Relaxed structures: HfTi2N3

In HfTi2N3, one Ti atom in 8 was replaced by V, Zr or Sn. All runs used one cell of 24 atoms, in which the atoms and the lattice relaxed.

V substituting for Ti in HfTi2N3 (P-3m1), 1 in 8, spin-polarized, relaxed in PBEsol (VASP):
{"group": "P3m1", "cell": {"a": 6.109, "c": 7.39}, "sites": [["Hf", "1b", "1/3", "2/3", 0.001], ["Hf", "3d", 0.3321, 0.1661, 0.998], ["N", "1a", 0, 0, 0.1763], ["N", "1b", "1/3", "2/3", 0.5002], ["N", "1c", "2/3", "1/3", 0.8229], ["N", "3d", 0.1671, 0.3342, 0.822], ["N", "3d", 0.3333, 0.1667, 0.5011], ["N", "3d", 0.5, 0, 0.1766], ["Ti", "1c", "2/3", "1/3", 0.3398], ["Ti", "3d", 0.1646, 0.3292, 0.3454], ["Ti", "3d", 0.5002, 0.0004, 0.6574], ["V", "1a", 0, 0, 0.6582]]}

Zr substituting for Ti in HfTi2N3 (P-3m1), 1 in 8, relaxed in PBEsol (VASP):
{"group": "P3m1", "cell": {"a": 6.166, "c": 7.472}, "sites": [["Hf", "1b", "1/3", "2/3", 0.0015], ["Hf", "3d", 0.3347, 0.1673, 0.003], ["N", "1a", 0, 0, 0.1767], ["N", "1b", "1/3", "2/3", 0.5003], ["N", "1c", "2/3", "1/3", 0.8248], ["N", "3d", 0.1697, 0.3394, 0.8292], ["N", "3d", 0.3426, 0.1713, 0.4946], ["N", "3d", 0.5002, 0.0004, 0.1756], ["Ti", "1c", "2/3", "1/3", 0.3428], ["Ti", "3d", 0.0016, 0.5008, 0.6574], ["Ti", "3d", 0.1699, 0.3398, 0.3393], ["Zr", "1a", 0, 0, 0.6566]]}

Sn substituting for Ti in HfTi2N3 (P-3m1), 1 in 8, relaxed in PBEsol (VASP):
{"group": "P3m1", "cell": {"a": 6.184, "c": 7.478}, "sites": [["Hf", "1b", "1/3", "2/3", 0.0049], ["Hf", "3d", 0.3383, 0.1692, 0.006], ["N", "1a", 0, 0, 0.1767], ["N", "1b", "1/3", "2/3", 0.5022], ["N", "1c", "2/3", "1/3", 0.8237], ["N", "3d", 0.0007, 0.5004, 0.1764], ["N", "3d", 0.1665, 0.3331, 0.8273], ["N", "3d", 0.3357, 0.1679, 0.4987], ["Sn", "1a", 0, 0, 0.6564], ["Ti", "1c", "2/3", "1/3", 0.3326], ["Ti", "3d", 0.0009, 0.5004, 0.6568], ["Ti", "3d", 0.1745, 0.349, 0.3358]]}
